Computed properties of Cd3Te3O10 (P21)

This crystal was derived from Cd3Se3O10 (P21) by replacing Se by Te.

The geometry is from PBEsol (VASP, 520 eV cutoff) under symmetry constraints. Single-point runs followed with the hybrid HSE06@PBE (GPAW). Values from the machine-learned potential MACE-MPA-0+D3(BJ) follow a separate relaxation.

Computing times, on virtual CPUs of a shared server
Method | k-points | One run
PBEsol (VASP) | 3×4×2 | not given
r2SCAN+D4 (VASP) | 3×4×2 | not given
HSE06@PBE (GPAW) | 2×2×1 | 2.5 min on 16 CPUs
MACE-MPA-0+D3(BJ) | n/a | 1 s on 1 CPU
One run is the wall time to compute the 32-atom cell from scratch, at fixed geometry with those k-points, plus any analysis of its bands, orbitals and charges, which differs between methods.

The HSE06@PBE k-mesh misses a band edge, which was reached by a step of 0.08 eV along the PBEsol bands. Spin-orbit coupling is left out of the properties listed below, though the crystal holds Te.

Monoclinic, P21 (No. 4), with a = 8.438 Å, b = 5.443 Å, c = 10.844 Å, β = 110.2°
O 2a (0.915, 0.398, 0.1843), 2a (0.171, 0.544, 0.5544), 2a (0.116, 0.867, 0.3297), 2a (0.162, 0.548, 0.0289), 2a (0.213, 0.027, 0.0638), 2a (0.289, 0.419, 0.3678), 2a (0.502, 0.461, 0.6671), 2a (0.539, 0.564, 0.1773), 2a (0.204, 0.056, 0.5776), 2a (0.239, 0.437, 0.8164)
Te 2a (0.725, 0.288, 0.0417), 2a (0.697, 0.221, 0.5409), 2a (0.326, 0.291, 0.6988)
Cd 2a (0.006, 0.265, 0.8832), 2a (0.030, 0.243, 0.3803), 2a (0.350, 0.304, 0.1993)

At 0 K, MACE-MPA-0+D3(BJ) finds no imaginary vibration in a supercell of 64 atoms.

Property | PBEsol | HSE06@PBE | MACE-MPA-0+D3(BJ)
Band gap (eV) | 2.07 | 3.44 | n/a
Formation energy (eV/atom) | −1.127 | n/a | −1.273
Volume per atom (Å³) | 14.61 | n/a | 14.80
Bulk modulus (GPa) | n/a | n/a | 59

In PBEsol the gap is indirect; the valence edge is mainly O p.